Relaxed structures: SnPtS4

The Sn and Pt atoms of SnPtS4 were arranged in different patterns on the sites that they share. All patterns used one cell of 24 atoms with 8 of these sites, and the atoms and the lattice relaxed.

SnPtS4 (Imma), relaxed in HSE06 (VASP):
{"group": "Imma", "cell": {"a": 7.118, "b": 7.342, "c": 10.137}, "sites": [["Pt", "4c", 0.25, 0.25, 0.25], ["S", "8h", 0, 0.0344, 0.2496], ["S", "8i", 0.2496, 0.25, 0.4854], ["Sn", "4a", 0, 0, 0]]}

SnPtS4 (Imma), relaxed in optB88-vdW (VASP):
{"group": "Imma", "cell": {"a": 7.178, "b": 7.377, "c": 10.186}, "sites": [["Pt", "4c", 0.25, 0.25, 0.25], ["S", "8h", 0, 0.0301, 0.2522], ["S", "8i", 0.2455, 0.25, 0.488], ["Sn", "4a", 0, 0, 0]]}

SnPtS4 (P2/c), relaxed in PBEsol (GPAW):
{"group": "P2/c", "cell": {"a": 7.176, "b": 7.181, "c": 12.299, "beta": 124.44}, "sites": [["Pt", "2a", 0, 0, 0], ["Pt", "2e", 0, 0.244, 0.25], ["S", "4g", 0.2184, 0.2333, 0.4841], ["S", "4g", 0.2187, 0.0089, 0.2348], ["S", "4g", 0.2352, 0.231, 0.9971], ["S", "4g", 0.2374, 0.4809, 0.2546], ["Sn", "2c", 0, 0.5, 0], ["Sn", "2f", 0.5, 0.2456, 0.25]]}

SnPtS4 (P2/c), relaxed in r2SCAN (VASP):
{"group": "P2/c", "cell": {"a": 7.216, "b": 7.223, "c": 12.372, "beta": 124.39}, "sites": [["Pt", "2a", 0, 0, 0], ["Pt", "2e", 0, 0.2435, 0.25], ["S", "4g", 0.2177, 0.234, 0.4841], ["S", "4g", 0.2193, 0.0092, 0.2346], ["S", "4g", 0.2354, 0.232, 0.9985], ["S", "4g", 0.2376, 0.4796, 0.2534], ["Sn", "2c", 0, 0.5, 0], ["Sn", "2f", 0.5, 0.2446, 0.25]]}

SnPtS4 (Pma2), relaxed in PBEsol (GPAW):
{"group": "Pma2", "cell": {"a": 7.183, "b": 10.059, "c": 7.195}, "sites": [["Pt", "2b", 0, 0.5, 0.5056], ["Pt", "2c", 0.25, 0.7461, 0.7477], ["S", "2c", 0.25, 0.0067, 0.2494], ["S", "2c", 0.25, 0.4945, 0.2884], ["S", "2c", 0.25, 0.5099, 0.7251], ["S", "2c", 0.25, 0.9817, 0.7436], ["S", "4d", 0.0136, 0.7353, 0.5169], ["S", "4d", 0.015, 0.7456, 0.981], ["Sn", "2a", 0, 0, 0.995], ["Sn", "2c", 0.25, 0.7501, 0.2493]]}

SnPtS4 (Pma2), relaxed in r2SCAN (VASP):
{"group": "Pma2", "cell": {"a": 7.225, "b": 10.134, "c": 7.237}, "sites": [["Pt", "2b", 0, 0.5, 0.5063], ["Pt", "2c", 0.25, 0.7458, 0.7478], ["S", "2c", 0.25, 0.0045, 0.246], ["S", "2c", 0.25, 0.4953, 0.2887], ["S", "2c", 0.25, 0.5104, 0.7257], ["S", "2c", 0.25, 0.9814, 0.7449], ["S", "4d", 0.0148, 0.7349, 0.5164], ["S", "4d", 0.0158, 0.7466, 0.9823], ["Sn", "2a", 0, 0, 0.9939], ["Sn", "2c", 0.25, 0.7491, 0.2494]]}

SnPtS4 (P-4m2), relaxed in HSE06 (VASP):
{"group": "P-4m2", "cell": {"a": 7.217, "c": 10.089}, "sites": [["Pt", "4j", 0, 0.2488, 0.3784], ["S", "4j", 0, 0.2173, 0.6121], ["S", "4j", 0, 0.2497, 0.1431], ["S", "4k", 0.2159, 0.5, 0.3797], ["S", "4k", 0.2514, 0.5, 0.8742], ["Sn", "4k", 0.2482, 0.5, 0.1271]]}

SnPtS4 (P-4m2), relaxed in PBEsol (GPAW):
{"group": "P-4m2", "cell": {"a": 7.201, "c": 10.014}, "sites": [["Pt", "4j", 0, 0.2492, 0.3778], ["S", "4j", 0, 0.219, 0.6137], ["S", "4j", 0, 0.2462, 0.1411], ["S", "4k", 0.2171, 0.5, 0.3813], ["S", "4k", 0.2482, 0.5, 0.8711], ["Sn", "4k", 0.248, 0.5, 0.1258]]}

SnPtS4 (P-4m2), relaxed in optB88-vdW (VASP):
{"group": "P-4m2", "cell": {"a": 7.273, "c": 10.105}, "sites": [["Pt", "4j", 0, 0.2492, 0.3781], ["S", "4j", 0, 0.2213, 0.615], ["S", "4j", 0, 0.2456, 0.1402], ["S", "4k", 0.2196, 0.5, 0.3828], ["S", "4k", 0.2473, 0.5, 0.8705], ["Sn", "4k", 0.2482, 0.5, 0.1266]]}
